Relaxed structures: PrBi2O4Br

One point defect at a time was put into PrBi2O4Br: Pr vacancy; Br-on-Bi antisite; O interstitial. The perfect cell has 32 atoms. Its lattice was held, and the atoms relaxed.

PrBi2O4Br (P4/mmm), spin-polarized, relaxed in PBEsol:
{"group": "P4/mmm", "cell": {"a": 3.936, "c": 8.996}, "sites": [["Bi", "2h", 0.5, 0.5, 0.2792], ["Br", "1b", 0, 0, 0.5], ["O", "4i", 0, 0.5, 0.1575], ["Pr", "1a", 0, 0, 0]]}

PrBi2O4Br (P4/mmm), spin-polarized, relaxed in r2SCAN:
{"group": "P4/mmm", "cell": {"a": 3.948, "c": 9.314}, "sites": [["Bi", "2h", 0.5, 0.5, 0.2726], ["Br", "1b", 0, 0, 0.5], ["O", "4i", 0, 0.5, 0.1571], ["Pr", "1a", 0, 0, 0]]}

A neutral Br-on-Bi antisite in PrBi2O4Br (P4/mmm), 32-atom cell, spin-polarized, relaxed in PBEsol:
{"group": "I4mm", "cell": {"a": 7.872, "c": 17.992}, "sites": [["Bi", "2a", 0, 0, 0.1044], ["Bi", "2a", 0, 0, 0.6079], ["Bi", "2a", 0, 0, 0.8903], ["Bi", "4b", 0, 0.5, 0.1109], ["Bi", "4b", 0, 0.5, 0.3834], ["Br", "2a", 0, 0, 0.4379], ["Br", "8c", 0.2333, 0.2333, 0.0096], ["O", "8d", 0, 0.2409, 0.8271], ["O", "8d", 0, 0.2477, 0.1707], ["O", "8d", 0, 0.2517, 0.6739], ["O", "8d", 0, 0.2834, 0.3115], ["Pr", "8c", 0.2465, 0.2465, 0.2499]]}

A neutral O interstitial in PrBi2O4Br (P4/mmm), 32-atom cell, spin-polarized, relaxed in PBEsol:
{"group": "Immm", "cell": {"a": 7.872, "b": 7.872, "c": 17.992}, "sites": [["Bi", "8l", 0, 0.2501, 0.1115], ["Bi", "8l", 0, 0.2601, 0.3918], ["Br", "4e", 0.1977, 0, 0], ["Br", "4f", 0.2494, 0.5, 0], ["O", "2b", 0, 0.5, 0.5], ["O", "4i", 0, 0, 0.1727], ["O", "4i", 0, 0, 0.3276], ["O", "4j", 0, 0.5, 0.1734], ["O", "4j", 0, 0.5, 0.327], ["O", "16o", 0.2497, 0.2532, 0.3284], ["Pr", "8m", 0.2458, 0, 0.2523]]}

A neutral O interstitial in PrBi2O4Br (P4/mmm), 32-atom cell, spin-polarized, relaxed in r2SCAN:
{"group": "Immm", "cell": {"a": 7.895, "b": 7.895, "c": 18.629}, "sites": [["Bi", "8l", 0, 0.2509, 0.1149], ["Bi", "8l", 0, 0.256, 0.3877], ["Br", "4e", 0.2054, 0, 0], ["Br", "4f", 0.2497, 0.5, 0], ["O", "2b", 0, 0.5, 0.5], ["O", "4i", 0, 0, 0.172], ["O", "4i", 0, 0, 0.3282], ["O", "4j", 0, 0.5, 0.1731], ["O", "4j", 0, 0.5, 0.3281], ["O", "16o", 0.2499, 0.2521, 0.3276], ["Pr", "8m", 0.2472, 0, 0.2513]]}
